Computed properties of Cd4HgS2Se3 (R3m)

The starting structure is that of CdSe (F-43m), with 2/5 of the Se replaced by S and 1/5 of the Cd replaced by Hg in one ordered arrangement.

Method
We optimised the atoms and lattice with plane-wave r2SCAN in VASP, keeping the symmetry. We then ran the hybrid HSE06 (VASP) on the result. For comparison we relaxed it with PBEsol (VASP).

Computing times, on virtual CPUs of a shared Intel Xeon server
Method | k-points | One run
r2SCAN (VASP) | 6×6×6 | 5 min on 2 CPUs
PBEsol (VASP) | 6×6×6 | 3.4 min on 1 CPU
TASK (VASP) | 6×6×6 | 5.8 min on 2 CPUs
HSE06 (VASP) | 4×4×4 | 17 min on 16 CPUs
HSE12 (VASP) | 4×4×4 | 18 min on 16 CPUs
One run is the wall time to compute the 10-atom cell from scratch, at fixed geometry with those k-points, plus any analysis of its bands, orbitals and charges, which differs between methods.

Spin-orbit coupling is left out of the properties listed below, though the crystal holds Hg. The formation energy's elemental references include the S8 molecule.

Structure
The crystal is trigonal, R3m (No. 160, hexagonal axes), with a = 4.275 Å, c = 52.376 Å. Its sites are S 3a (0, 0, 0.8496), 3a (0, 0, 0.0510); Se 3a (0, 0, 0.6512), 3a (0, 0, 0.2483), 3a (0, 0, 0.4497); Cd 3a (0, 0, 0.0023), 3a (0, 0, 0.1975), 3a (0, 0, 0.8010), 3a (0, 0, 0.3990); Hg 3a (0, 0, 0.6003).

Properties
Property | Method and value
Band gap (eV) | r2SCAN gives 0.47, HSE06 gives 0.98, PBEsol gives 0.03
Formation energy (eV/atom) | r2SCAN gives −0.656, PBEsol gives −0.500
Volume per atom (Å³) | r2SCAN gives 27.64, PBEsol gives 26.98
Bulk modulus (GPa) | PBEsol gives 55
Harmonic-mean electron mass (m_e) | r2SCAN gives 0.070
Harmonic-mean hole mass (m_e) | r2SCAN gives 0.20

In r2SCAN the valence edge is mainly Se p; the conduction edge is mainly Cd s, Hg s and Se s. The hybrid HSE12 in the program VASP disagrees on the band gap, giving 1.27 eV.

Stability
At 0 K, PBEsol finds no imaginary vibration at the zone centre.